Relaxed structures: Mg5Y

Superlattices of Mg5Y and Cd5Y were built with (100) interfaces. Each has n planes of Mg and then n of Cd, and n was varied. Each stands free: its atoms and lattice relaxed, so the two kinds of layer share one in-plane lattice. The two pure crystals are given unstrained, in the same structure.

Mg5Y (Cmmm), relaxed in r2SCAN (VASP):
{"group": "Cmmm", "cell": {"a": 4.546, "b": 13.396, "c": 4.794}, "sites": [["Mg", "2c", 0, 0.5, 0.5], ["Mg", "4i", 0, 0.324, 0], ["Mg", "4j", 0, 0.1674, 0.5], ["Y", "2a", 0, 0, 0]]}

Mg5Y (Cmmm), relaxed in PBEsol (VASP):
{"group": "Cmmm", "cell": {"a": 4.52, "b": 13.402, "c": 4.756}, "sites": [["Mg", "2c", 0, 0.5, 0.5], ["Mg", "4i", 0, 0.3254, 0], ["Mg", "4j", 0, 0.1663, 0.5], ["Y", "2a", 0, 0, 0]]}

Mg5Cd5Y2 (Pmmm), 1 + 1 superlattice, relaxed in PBEsol (VASP):
{"group": "Pmmm", "cell": {"a": 4.333, "b": 4.7, "c": 13.189}, "sites": [["Cd", "1g", 0, 0.5, 0.5], ["Cd", "2q", 0, 0, 0.3247], ["Cd", "2r", 0, 0.5, 0.1634], ["Mg", "1f", 0.5, 0.5, 0], ["Mg", "2s", 0.5, 0, 0.1775], ["Mg", "2t", 0.5, 0.5, 0.3323], ["Y", "1a", 0, 0, 0], ["Y", "1d", 0.5, 0, 0.5]]}

Mg5Cd5Y2 (Pmma), 2 + 2 superlattice, relaxed in PBEsol (VASP):
{"group": "Pmma", "cell": {"a": 13.093, "b": 4.691, "c": 8.859}, "sites": [["Cd", "2f", 0.25, 0.5, 0.8711], ["Cd", "4i", 0.0696, 0, 0.8717], ["Cd", "4j", 0.087, 0.5, 0.1214], ["Mg", "2f", 0.25, 0.5, 0.3755], ["Mg", "4i", 0.0783, 0, 0.3738], ["Mg", "4j", 0.0802, 0.5, 0.6393], ["Y", "2e", 0.25, 0, 0.1097], ["Y", "2e", 0.25, 0, 0.6362]]}

Cd5Y (Cmmm), relaxed in PBEsol (VASP):
{"group": "Cmmm", "cell": {"a": 4.505, "b": 12.675, "c": 4.618}, "sites": [["Cd", "2c", 0, 0.5, 0.5], ["Cd", "4i", 0, 0.3245, 0], ["Cd", "4j", 0, 0.1667, 0.5], ["Y", "2a", 0, 0, 0]]}
